Relaxed structures: ZrN

In ZrN, every Zr atom was replaced by V, Cr, Nb or Hf. Each began in the structure of ZrN, and the atoms and the lattice relaxed within its symmetry.

NbN (Fm-3m), held on the lattice of ZrN, relaxed in PBEsol (VASP):
{"group": "Fm-3m", "cell": {"a": 4.554}, "sites": [["N", "4a", 0, 0, 0], ["Nb", "4b", 0, 0, 0.5]]}
